Relaxed structures: BaWO4

In BaWO4, one W atom in 4 was replaced by Cd, Sn or Sb. All runs used one cell of 24 atoms, in which the atoms and the lattice relaxed.

BaWO4 (C2/c), relaxed in r2SCAN (VASP):
{"group": "C2/c", "cell": {"a": 7.994, "b": 12.663, "c": 5.653, "beta": 135.0}, "sites": [["Ba", "4e", 0, 0.125, 0.75], ["O", "8f", 0.1269, 0.2959, 0.1464], ["O", "8f", 0.2306, 0.4541, 0.6075], ["W", "4e", 0, 0.375, 0.25]]}

Cd substituting for W in BaWO4 (C2/c), 1 in 4, spin-polarized, relaxed in r2SCAN (VASP):
24
Lattice="-2.6893 -2.8957 -6.3963 2.6893 2.8957 -6.3963 5.5459 -5.9618 0" pbc="T T T"
O 4.243 -5.168 -10.608
O 1.448 -0.758 -10.599
W 2.731 -0.043 -9.574
Cd 2.815 -5.919 -9.132
O 3.468 -1.38 -8.623
O 1.994 1.294 -8.623
O 4.165 -7.286 -8.026
O 1.464 -4.553 -8.026
O 0.759 -1.332 -7.6
O 4.537 -4.61 -7.422
W 5.277 -6.067 -6.623
W 0.353 -5.772 -6.623
Ba 2.764 -2.818 -6.384
Ba 2.698 2.733 -6.384
O 4.352 -0.647 -5.672
O 1.11 0.562 -5.672
O 4.226 -6.748 -5.354
O 1.403 -5.09 -5.354
O 4.076 -3.775 -4.212
O 1.325 -2.223 -4.203
Ba 2.731 -0.043 -3.372
Ba 2.815 -5.919 -3.197
O 2.014 -1.649 -1.203
O 3.781 -4.333 -1.026

Cd substituting for W in BaWO4 (C2/c), 1 in 4, spin-polarized, relaxed in PBEsol (VASP):
24
Lattice="-2.6808 -2.8596 -6.3094 2.6808 2.8596 -6.3094 5.5408 -5.8989 0" pbc="T T T"
O 4.282 -5.091 -10.47
O 1.453 -0.762 -10.452
Ba 5.496 -2.994 -9.456
W 2.726 -0.045 -9.413
Cd 2.815 -5.854 -9.106
O 3.476 -1.386 -8.472
O 1.976 1.296 -8.472
O 4.192 -7.142 -7.945
O 1.438 -4.566 -7.945
O 0.791 -1.315 -7.512
O 4.559 -4.494 -7.288
W 5.295 -5.974 -6.54
W 0.335 -5.734 -6.54
Ba 2.736 -2.824 -6.29
Ba 2.715 2.734 -6.29
O 4.296 -0.652 -5.591
O 1.155 0.562 -5.591
O 4.245 -6.66 -5.271
O 1.385 -5.048 -5.271
O 4.029 -3.758 -4.161
O 1.317 -2.187 -4.143
Ba 2.726 -0.045 -3.334
O 1.98 -1.635 -1.203
O 3.752 -4.355 -0.979

Sn substituting for W in BaWO4 (C2/c), 1 in 4, spin-polarized, relaxed in r2SCAN (VASP):
24
Lattice="-2.6991 -2.9089 -6.1845 2.6991 2.9089 -6.1845 5.5734 -5.9903 0" pbc="T T T"
O 1.482 -0.822 -10.273
O 4 -5.145 -10.148
W 2.743 -0.043 -9.266
Sn 2.83 -5.947 -8.635
O 3.569 -1.331 -8.317
O 1.917 1.245 -8.317
O 3.987 -7.354 -7.953
O 1.673 -4.54 -7.953
O 4.531 -4.829 -7.404
O 0.907 -1.406 -7.173
W 5.363 -6.192 -6.435
W 0.298 -5.702 -6.435
Ba 2.884 -2.874 -6.174
Ba 2.602 2.787 -6.174
O 4.582 -0.835 -5.395
O 0.904 0.748 -5.395
O 4.239 -6.899 -5.23
O 1.422 -4.995 -5.23
O 1.305 -2.173 -4.088
O 4.36 -3.84 -3.963
Ba 2.83 -5.947 -3.137
Ba 2.743 -0.043 -3.128
O 3.829 -4.156 -1.22
O 1.88 -1.59 -0.989

Sn substituting for W in BaWO4 (C2/c), 1 in 4, spin-polarized, relaxed in PBEsol (VASP):
24
Lattice="-2.685 -2.8933 -6.0513 2.685 2.8933 -6.0513 5.5094 -5.9258 0" pbc="T T T"
O 3.857 -4.888 -10.062
O 1.464 -0.821 -10.034
W 2.72 -0.035 -9.022
Sn 2.79 -5.891 -8.656
O 3.555 -1.324 -8.08
O 1.885 1.255 -8.08
O 3.986 -7.203 -7.792
O 1.593 -4.579 -7.792
O 4.473 -4.706 -7.231
O 0.931 -1.338 -7.014
W 5.257 -6.099 -6.299
W 0.322 -5.683 -6.299
Ba 8.066 -3.11 -6.01
Ba 2.883 -2.885 -6.01
O 4.588 -0.85 -5.192
O 0.852 0.78 -5.192
O 4.164 -6.866 -5.11
O 1.415 -4.916 -5.11
O 4.407 -4.001 -4.011
O 1.29 -2.142 -3.983
Ba 2.79 -5.891 -3.065
Ba 2.72 -0.035 -3.047
O 3.791 -4.182 -1.18
O 1.824 -1.625 -0.962

Sb substituting for W in BaWO4 (C2/c), 1 in 4, spin-polarized, relaxed in r2SCAN (VASP):
24
Lattice="-2.8415 -2.8411 -6.297 2.8415 2.8411 -6.297 5.6809 -5.6802 0" pbc="T T T"
O 4.212 -4.878 -10.473
O 1.549 -0.735 -10.443
Ba 5.681 -2.84 -9.428
W 2.841 0.001 -9.438
O 3.647 -7.054 -8.431
O 2.032 -4.307 -8.431
O 3.575 -1.291 -8.432
O 2.107 1.292 -8.432
O 4.908 -4.396 -7.311
O 0.719 -1.292 -7.289
W 0.023 -5.688 -6.298
W 5.657 -5.674 -6.298
Ba -2.829 -2.837 -6.297
Ba 2.828 -2.844 -6.297
O 4.377 -6.417 -5.283
O 1.303 -4.945 -5.283
O 4.408 -0.753 -5.309
O 1.274 0.754 -5.309
O 4.31 -3.643 -4.176
O 1.292 -2.105 -4.146
Sb 5.681 -2.84 -3.151
Ba 2.841 0.001 -3.167
O 3.614 -4.124 -1.014
O 2.121 -1.548 -0.992

Sb substituting for W in BaWO4 (C2/c), 1 in 4, spin-polarized, relaxed in PBEsol (VASP) (doubtful: it relaxed to a cell whose proportions differ from the given one's by over 8%):
24
Lattice="-2.8246 -2.8232 -6.2115 2.8246 2.8232 -6.2115 5.6413 -5.6385 0" pbc="T T T"
O 4.165 -4.798 -10.367
O 1.535 -0.751 -10.315
Ba 5.643 -2.817 -9.309
W 2.823 0.002 -9.314
O 3.666 -6.99 -8.274
O 1.971 -4.291 -8.274
O 3.573 -1.283 -8.308
O 2.072 1.287 -8.308
O 4.851 -4.363 -7.23
O 0.745 -1.283 -7.2
W 0.028 -5.644 -6.213
W 5.609 -5.637 -6.213
Ba -2.822 -2.821 -6.209
Ba 2.818 -2.821 -6.209
O 4.341 -6.408 -5.2
O 1.296 -4.873 -5.2
O 4.385 -0.76 -5.222
O 1.26 0.764 -5.222
O 4.297 -3.66 -4.155
O 1.286 -2.068 -4.104
Sb 5.643 -2.817 -3.105
Ba 2.823 0.002 -3.118
O 3.611 -4.094 -1.019
O 2.075 -1.537 -0.989
